Relaxed structures: Sn2SeTe

The amount of As in Sn2SeTe was varied, by putting it in place of one Se atom in cells of 28 and 16 atoms. In each cell the atoms and the lattice relaxed.

As substituting for Se in Sn2SeTe (R-3m), 14.3% As, relaxed in PBEsol (VASP):
{"group": "R-3", "cell": {"a": 11.408, "c": 21.252}, "sites": [["As", "3b", 0, 0, 0.5], ["Se", "18f", 0.0466, 0.2376, 0.1668], ["Sn", "6c", 0, 0, 0.2449], ["Sn", "18f", 0.0434, 0.2284, 0.4237], ["Sn", "18f", 0.0486, 0.2392, 0.9112], ["Te", "3a", 0, 0, 0], ["Te", "18f", 0.0482, 0.2382, 0.6665]]}

As substituting for Se in Sn2SeTe (R-3m), 25% As, relaxed in PBEsol (VASP):
{"group": "R-3m", "cell": {"a": 8.581, "c": 21.064}, "sites": [["As", "3a", 0, 0, 0], ["Se", "9e", 0, 0.5, 0], ["Sn", "6c", 0, 0, 0.2557], ["Sn", "18h", 0.006, 0.503, 0.7432], ["Te", "3b", 0, 0, 0.5], ["Te", "9d", 0, 0.5, 0.5]]}
